Relaxed structures: V5S4

In V5S4, one V atom in 15 (12-fold site) was replaced by Ag or Sb. All runs used one cell of 27 atoms, in which the atoms and the lattice relaxed.

V5S4 (I4/m), relaxed in HSEsol:
{"group": "I4/m", "cell": {"a": 8.806, "c": 3.081}, "sites": [["S", "8h", 0.0635, 0.2734, 0], ["V", "2a", 0, 0, 0], ["V", "8h", 0.1216, 0.7989, 0.5]]}

Ag substituting for V (12-fold site) in V5S4 (I4/m), 1 in 15, relaxed in r2SCAN:
{"group": "I4/m", "cell": {"a": 9.028, "c": 9.442}, "sites": [["Ag", "2a", 0, 0, 0], ["S", "8h", 0.0676, 0.7169, 0], ["S", "16i", 0.0638, 0.7321, 0.3322], ["V", "4e", 0, 0, 0.3313], ["V", "8h", 0.1188, 0.1985, 0.5], ["V", "16i", 0.1265, 0.2044, 0.1666]]}

Ag substituting for V (12-fold site) in V5S4 (I4/m), 1 in 15, relaxed in PBEsol:
{"group": "I4/m", "cell": {"a": 8.963, "c": 9.268}, "sites": [["Ag", "2a", 0, 0, 0], ["S", "8h", 0.0656, 0.7141, 0], ["S", "16i", 0.0624, 0.7318, 0.3318], ["V", "4e", 0, 0, 0.3303], ["V", "8h", 0.119, 0.1998, 0.5], ["V", "16i", 0.1265, 0.2055, 0.165]]}

Ag substituting for V (12-fold site) in V5S4 (I4/m), 1 in 15, relaxed in HSE06:
{"group": "I4/m", "cell": {"a": 8.978, "c": 9.299}, "sites": [["Ag", "2a", 0, 0, 0], ["S", "8h", 0.0667, 0.717, 0], ["S", "16i", 0.0623, 0.7303, 0.3321], ["V", "4e", 0, 0, 0.3327], ["V", "8h", 0.1205, 0.1991, 0.5], ["V", "16i", 0.1295, 0.2058, 0.1685]]}

Ag substituting for V (12-fold site) in V5S4 (I4/m), 1 in 15, relaxed in HSEsol:
{"group": "I4/m", "cell": {"a": 8.905, "c": 9.194}, "sites": [["Ag", "2a", 0, 0, 0], ["S", "8h", 0.0662, 0.7159, 0], ["S", "16i", 0.0624, 0.73, 0.3322], ["V", "4e", 0, 0, 0.3318], ["V", "8h", 0.1202, 0.1998, 0.5], ["V", "16i", 0.1285, 0.206, 0.1675]]}

Sb substituting for V (12-fold site) in V5S4 (I4/m), 1 in 15, relaxed in r2SCAN:
{"group": "I4/m", "cell": {"a": 9.139, "c": 9.3}, "sites": [["S", "8h", 0.0675, 0.7008, 0], ["S", "16i", 0.065, 0.736, 0.3302], ["Sb", "2a", 0, 0, 0], ["V", "4e", 0, 0, 0.3205], ["V", "8h", 0.1167, 0.1969, 0.5], ["V", "16i", 0.1282, 0.2067, 0.1589]]}

Sb substituting for V (12-fold site) in V5S4 (I4/m), 1 in 15, relaxed in PBEsol:
{"group": "I4/m", "cell": {"a": 9.048, "c": 9.156}, "sites": [["S", "8h", 0.0641, 0.6998, 0], ["S", "16i", 0.0626, 0.7343, 0.3303], ["Sb", "2a", 0, 0, 0], ["V", "4e", 0, 0, 0.3228], ["V", "8h", 0.1177, 0.1986, 0.5], ["V", "16i", 0.1278, 0.2082, 0.1608]]}

Sb substituting for V (12-fold site) in V5S4 (I4/m), 1 in 15, relaxed in HSE06:
{"group": "I4/m", "cell": {"a": 9.068, "c": 9.18}, "sites": [["S", "8h", 0.0663, 0.7039, 0], ["S", "16i", 0.0639, 0.7332, 0.3308], ["Sb", "2a", 0, 0, 0], ["V", "4e", 0, 0, 0.3222], ["V", "8h", 0.119, 0.199, 0.5], ["V", "16i", 0.1284, 0.2074, 0.1619]]}

Sb substituting for V (12-fold site) in V5S4 (I4/m), 1 in 15, relaxed in HSEsol:
{"group": "I4/m", "cell": {"a": 8.982, "c": 9.091}, "sites": [["S", "8h", 0.0654, 0.7035, 0], ["S", "16i", 0.0635, 0.7324, 0.3308], ["Sb", "2a", 0, 0, 0], ["V", "4e", 0, 0, 0.3229], ["V", "8h", 0.1188, 0.1993, 0.5], ["V", "16i", 0.1282, 0.2076, 0.1624]]}
